Relaxed structures: Cd3ZnS3Te

Biaxial strain was applied to Cd3ZnS3Te in the (010) plane. Positive strain is tensile. Indices refer to the conventional cell of the ordered crystal (Pm). The atoms and the rest of the lattice relaxed, so that the only stress is the imposed one.

Cd3ZnS3Te (Pm), relaxed in HSE06 (our DFT code):
{"group": "Pm", "cell": {"a": 6.845, "b": 4.223, "c": 7.269, "beta": 90.54}, "sites": [["Cd", "1a", 0.9904, 0, 0.1611], ["Cd", "1b", 0.0326, 0.5, 0.6685], ["Cd", "1b", 0.4877, 0.5, 0.3133], ["S", "1a", 0.1441, 0, 0.8401], ["S", "1a", 0.6149, 0, 0.1555], ["S", "1b", 0.1145, 0.5, 0.3252], ["Te", "1b", 0.6204, 0.5, 0.6802], ["Zn", "1a", 0.4872, 0, 0.8561]]}

Cd3ZnS3Te (Pm), relaxed in LDA (CP2K):
{"group": "Pm", "cell": {"a": 6.747, "b": 4.153, "c": 7.14, "beta": 90.54}, "sites": [["Cd", "1a", 0.9899, 0, 0.1601], ["Cd", "1b", 0.0304, 0.5, 0.6686], ["Cd", "1b", 0.4882, 0.5, 0.3144], ["S", "1a", 0.1467, 0, 0.8395], ["S", "1a", 0.6148, 0, 0.1542], ["S", "1b", 0.1148, 0.5, 0.3249], ["Te", "1b", 0.62, 0.5, 0.682], ["Zn", "1a", 0.4872, 0, 0.8563]]}

Cd3ZnS3Te (Pm), -1% biaxial strain in the (010) plane, relaxed in HSE06 (our DFT code):
{"group": "Pm", "cell": {"a": 6.776, "b": 4.265, "c": 7.196, "beta": 90.54}, "sites": [["Cd", "1a", 0.9911, 0, 0.1608], ["Cd", "1b", 0.0344, 0.5, 0.6679], ["Cd", "1b", 0.4889, 0.5, 0.3135], ["S", "1a", 0.143, 0, 0.8369], ["S", "1a", 0.6137, 0, 0.1589], ["S", "1b", 0.1132, 0.5, 0.322], ["Te", "1b", 0.62, 0.5, 0.6835], ["Zn", "1a", 0.4878, 0, 0.8566]]}

Cd3ZnS3Te (Pm), -1% biaxial strain in the (010) plane, relaxed in PBEsol (our DFT code):
{"group": "Pm", "cell": {"a": 6.706, "b": 4.221, "c": 7.11, "beta": 90.54}, "sites": [["Cd", "1a", 0.9905, 0, 0.16], ["Cd", "1b", 0.0346, 0.5, 0.6678], ["Cd", "1b", 0.4885, 0.5, 0.3137], ["S", "1a", 0.144, 0, 0.8365], ["S", "1a", 0.6135, 0, 0.1591], ["S", "1b", 0.1127, 0.5, 0.3212], ["Te", "1b", 0.62, 0.5, 0.6846], ["Zn", "1a", 0.4881, 0, 0.8571]]}

Cd3ZnS3Te (Pm), -1% biaxial strain in the (010) plane, relaxed in r2SCAN (our DFT code):
{"group": "Pm", "cell": {"a": 6.763, "b": 4.26, "c": 7.174, "beta": 90.63}, "sites": [["Cd", "1a", 0.9904, 0, 0.1599], ["Cd", "1b", 0.0349, 0.5, 0.6679], ["Cd", "1b", 0.4887, 0.5, 0.3137], ["S", "1a", 0.1448, 0, 0.8367], ["S", "1a", 0.6129, 0, 0.1585], ["S", "1b", 0.1125, 0.5, 0.3212], ["Te", "1b", 0.6198, 0.5, 0.6852], ["Zn", "1a", 0.488, 0, 0.8569]]}

Cd3ZnS3Te (Pm), -1% biaxial strain in the (010) plane, relaxed in LDA (CP2K):
{"group": "Pm", "cell": {"a": 6.68, "b": 4.197, "c": 7.069, "beta": 90.54}, "sites": [["Cd", "1a", 0.9905, 0, 0.1598], ["Cd", "1b", 0.0321, 0.5, 0.668], ["Cd", "1b", 0.4894, 0.5, 0.3148], ["S", "1a", 0.1456, 0, 0.8361], ["S", "1a", 0.6135, 0, 0.1578], ["S", "1b", 0.1134, 0.5, 0.3214], ["Te", "1b", 0.6196, 0.5, 0.6855], ["Zn", "1a", 0.488, 0, 0.8567]]}

Cd3ZnS3Te (Pm), -0.5% biaxial strain in the (010) plane, relaxed in HSE06 (our DFT code):
{"group": "Pm", "cell": {"a": 6.811, "b": 4.244, "c": 7.233, "beta": 90.54}, "sites": [["Cd", "1a", 0.9907, 0, 0.1609], ["Cd", "1b", 0.0335, 0.5, 0.6682], ["Cd", "1b", 0.4883, 0.5, 0.3134], ["S", "1a", 0.1436, 0, 0.8386], ["S", "1a", 0.6143, 0, 0.1571], ["S", "1b", 0.1139, 0.5, 0.3237], ["Te", "1b", 0.6202, 0.5, 0.6818], ["Zn", "1a", 0.4875, 0, 0.8563]]}

Cd3ZnS3Te (Pm), -0.5% biaxial strain in the (010) plane, relaxed in PBEsol (our DFT code):
{"group": "Pm", "cell": {"a": 6.739, "b": 4.198, "c": 7.146, "beta": 90.54}, "sites": [["Cd", "1a", 0.9902, 0, 0.1603], ["Cd", "1b", 0.0336, 0.5, 0.6682], ["Cd", "1b", 0.4879, 0.5, 0.3135], ["S", "1a", 0.1446, 0, 0.8383], ["S", "1a", 0.6143, 0, 0.1572], ["S", "1b", 0.1134, 0.5, 0.3231], ["Te", "1b", 0.6202, 0.5, 0.6827], ["Zn", "1a", 0.4878, 0, 0.8567]]}

Cd3ZnS3Te (Pm), -0.5% biaxial strain in the (010) plane, relaxed in r2SCAN (our DFT code):
{"group": "Pm", "cell": {"a": 6.797, "b": 4.238, "c": 7.21, "beta": 90.63}, "sites": [["Cd", "1a", 0.99, 0, 0.1601], ["Cd", "1b", 0.034, 0.5, 0.6683], ["Cd", "1b", 0.488, 0.5, 0.3135], ["S", "1a", 0.1454, 0, 0.8386], ["S", "1a", 0.6136, 0, 0.1566], ["S", "1b", 0.1132, 0.5, 0.3231], ["Te", "1b", 0.6201, 0.5, 0.6833], ["Zn", "1a", 0.4877, 0, 0.8565]]}

Cd3ZnS3Te (Pm), -0.5% biaxial strain in the (010) plane, relaxed in LDA (CP2K):
{"group": "Pm", "cell": {"a": 6.714, "b": 4.175, "c": 7.104, "beta": 90.54}, "sites": [["Cd", "1a", 0.9902, 0, 0.1599], ["Cd", "1b", 0.0312, 0.5, 0.6683], ["Cd", "1b", 0.4888, 0.5, 0.3146], ["S", "1a", 0.1462, 0, 0.8378], ["S", "1a", 0.6142, 0, 0.156], ["S", "1b", 0.1141, 0.5, 0.3232], ["Te", "1b", 0.6198, 0.5, 0.6837], ["Zn", "1a", 0.4876, 0, 0.8566]]}

Cd3ZnS3Te (Pm), +0.5% biaxial strain in the (010) plane, relaxed in HSE06 (our DFT code):
{"group": "Pm", "cell": {"a": 6.879, "b": 4.203, "c": 7.305, "beta": 90.54}, "sites": [["Cd", "1a", 0.9902, 0, 0.1611], ["Cd", "1b", 0.0318, 0.5, 0.6686], ["Cd", "1b", 0.4872, 0.5, 0.3133], ["S", "1a", 0.1447, 0, 0.8414], ["S", "1a", 0.6155, 0, 0.1541], ["S", "1b", 0.1152, 0.5, 0.3266], ["Te", "1b", 0.6206, 0.5, 0.6788], ["Zn", "1a", 0.4869, 0, 0.856]]}

Cd3ZnS3Te (Pm), +0.5% biaxial strain in the (010) plane, relaxed in PBEsol (our DFT code):
{"group": "Pm", "cell": {"a": 6.807, "b": 4.155, "c": 7.217, "beta": 90.54}, "sites": [["Cd", "1a", 0.9895, 0, 0.1606], ["Cd", "1b", 0.0318, 0.5, 0.6687], ["Cd", "1b", 0.4868, 0.5, 0.3133], ["S", "1a", 0.1458, 0, 0.8415], ["S", "1a", 0.6155, 0, 0.1538], ["S", "1b", 0.1149, 0.5, 0.3264], ["Te", "1b", 0.6206, 0.5, 0.6795], ["Zn", "1a", 0.4871, 0, 0.8563]]}

Cd3ZnS3Te (Pm), +0.5% biaxial strain in the (010) plane, relaxed in r2SCAN (our DFT code):
{"group": "Pm", "cell": {"a": 6.866, "b": 4.195, "c": 7.283, "beta": 90.63}, "sites": [["Cd", "1a", 0.9893, 0, 0.1603], ["Cd", "1b", 0.0322, 0.5, 0.6688], ["Cd", "1b", 0.4868, 0.5, 0.3133], ["S", "1a", 0.1466, 0, 0.8417], ["S", "1a", 0.6148, 0, 0.1533], ["S", "1b", 0.1146, 0.5, 0.3264], ["Te", "1b", 0.6205, 0.5, 0.6801], ["Zn", "1a", 0.4871, 0, 0.8561]]}

Cd3ZnS3Te (Pm), +0.5% biaxial strain in the (010) plane, relaxed in LDA (CP2K):
{"group": "Pm", "cell": {"a": 6.781, "b": 4.132, "c": 7.176, "beta": 90.54}, "sites": [["Cd", "1a", 0.9895, 0, 0.1603], ["Cd", "1b", 0.0295, 0.5, 0.6689], ["Cd", "1b", 0.4876, 0.5, 0.3143], ["S", "1a", 0.1474, 0, 0.8411], ["S", "1a", 0.6154, 0, 0.1525], ["S", "1b", 0.1154, 0.5, 0.3266], ["Te", "1b", 0.6202, 0.5, 0.6803], ["Zn", "1a", 0.4869, 0, 0.8561]]}

Cd3ZnS3Te (Pm), +1% biaxial strain in the (010) plane, relaxed in HSE06 (our DFT code):
{"group": "Pm", "cell": {"a": 6.913, "b": 4.183, "c": 7.342, "beta": 90.54}, "sites": [["Cd", "1a", 0.9899, 0, 0.1611], ["Cd", "1b", 0.031, 0.5, 0.6687], ["Cd", "1b", 0.4867, 0.5, 0.3134], ["S", "1a", 0.1452, 0, 0.8427], ["S", "1a", 0.616, 0, 0.1527], ["S", "1b", 0.1158, 0.5, 0.328], ["Te", "1b", 0.6208, 0.5, 0.6776], ["Zn", "1a", 0.4866, 0, 0.856]]}

Cd3ZnS3Te (Pm), +1% biaxial strain in the (010) plane, relaxed in PBEsol (our DFT code):
{"group": "Pm", "cell": {"a": 6.841, "b": 4.135, "c": 7.253, "beta": 90.54}, "sites": [["Cd", "1a", 0.9892, 0, 0.1606], ["Cd", "1b", 0.0309, 0.5, 0.6688], ["Cd", "1b", 0.4863, 0.5, 0.3133], ["S", "1a", 0.1463, 0, 0.8428], ["S", "1a", 0.6161, 0, 0.1524], ["S", "1b", 0.1155, 0.5, 0.3278], ["Te", "1b", 0.6209, 0.5, 0.6781], ["Zn", "1a", 0.4867, 0, 0.8562]]}

Cd3ZnS3Te (Pm), +1% biaxial strain in the (010) plane, relaxed in r2SCAN (our DFT code):
{"group": "Pm", "cell": {"a": 6.9, "b": 4.174, "c": 7.319, "beta": 90.63}, "sites": [["Cd", "1a", 0.989, 0, 0.1603], ["Cd", "1b", 0.0314, 0.5, 0.6689], ["Cd", "1b", 0.4863, 0.5, 0.3133], ["S", "1a", 0.1472, 0, 0.8431], ["S", "1a", 0.6154, 0, 0.1518], ["S", "1b", 0.1152, 0.5, 0.3278], ["Te", "1b", 0.6207, 0.5, 0.6787], ["Zn", "1a", 0.4868, 0, 0.856]]}

Cd3ZnS3Te (Pm), +1% biaxial strain in the (010) plane, relaxed in LDA (CP2K):
{"group": "Pm", "cell": {"a": 6.815, "b": 4.111, "c": 7.212, "beta": 90.54}, "sites": [["Cd", "1a", 0.9892, 0, 0.1603], ["Cd", "1b", 0.0288, 0.5, 0.669], ["Cd", "1b", 0.487, 0.5, 0.3142], ["S", "1a", 0.148, 0, 0.8425], ["S", "1a", 0.616, 0, 0.151], ["S", "1b", 0.116, 0.5, 0.3281], ["Te", "1b", 0.6204, 0.5, 0.6789], ["Zn", "1a", 0.4866, 0, 0.856]]}

Cd3ZnS3Te (Pm), +1% biaxial strain in the (010) plane, other dimensions held, relaxed in HSE06 (our DFT code):
{"group": "Pm", "cell": {"a": 6.913, "b": 4.223, "c": 7.342, "beta": 90.54}, "sites": [["Cd", "1a", 0.9906, 0, 0.1612], ["Cd", "1b", 0.0315, 0.5, 0.6687], ["Cd", "1b", 0.4873, 0.5, 0.3132], ["S", "1a", 0.1447, 0, 0.8414], ["S", "1a", 0.6155, 0, 0.1539], ["S", "1b", 0.1154, 0.5, 0.3268], ["Te", "1b", 0.6203, 0.5, 0.6788], ["Zn", "1a", 0.4868, 0, 0.8561]]}

Cd3ZnS3Te (Pm), +1% biaxial strain in the (010) plane, other dimensions held, relaxed in PBEsol (our DFT code):
{"group": "Pm", "cell": {"a": 6.841, "b": 4.176, "c": 7.253, "beta": 90.54}, "sites": [["Cd", "1a", 0.9899, 0, 0.1606], ["Cd", "1b", 0.0314, 0.5, 0.6688], ["Cd", "1b", 0.487, 0.5, 0.3132], ["S", "1a", 0.1458, 0, 0.8414], ["S", "1a", 0.6155, 0, 0.1536], ["S", "1b", 0.1151, 0.5, 0.3265], ["Te", "1b", 0.6203, 0.5, 0.6795], ["Zn", "1a", 0.4869, 0, 0.8564]]}

Cd3ZnS3Te (Pm), +1% biaxial strain in the (010) plane, other dimensions held, relaxed in r2SCAN (our DFT code):
{"group": "Pm", "cell": {"a": 6.9, "b": 4.216, "c": 7.319, "beta": 90.63}, "sites": [["Cd", "1a", 0.9898, 0, 0.1604], ["Cd", "1b", 0.0319, 0.5, 0.6689], ["Cd", "1b", 0.487, 0.5, 0.3131], ["S", "1a", 0.1466, 0, 0.8416], ["S", "1a", 0.6149, 0, 0.1531], ["S", "1b", 0.1148, 0.5, 0.3265], ["Te", "1b", 0.6201, 0.5, 0.6802], ["Zn", "1a", 0.487, 0, 0.8562]]}

Cd3ZnS3Te (Pm), +1% biaxial strain in the (010) plane, other dimensions held, relaxed in LDA (CP2K):
{"group": "Pm", "cell": {"a": 6.815, "b": 4.154, "c": 7.212, "beta": 90.54}, "sites": [["Cd", "1a", 0.9899, 0, 0.1604], ["Cd", "1b", 0.0293, 0.5, 0.669], ["Cd", "1b", 0.4877, 0.5, 0.3141], ["S", "1a", 0.1474, 0, 0.841], ["S", "1a", 0.6154, 0, 0.1523], ["S", "1b", 0.1156, 0.5, 0.3267], ["Te", "1b", 0.6198, 0.5, 0.6804], ["Zn", "1a", 0.4868, 0, 0.8561]]}
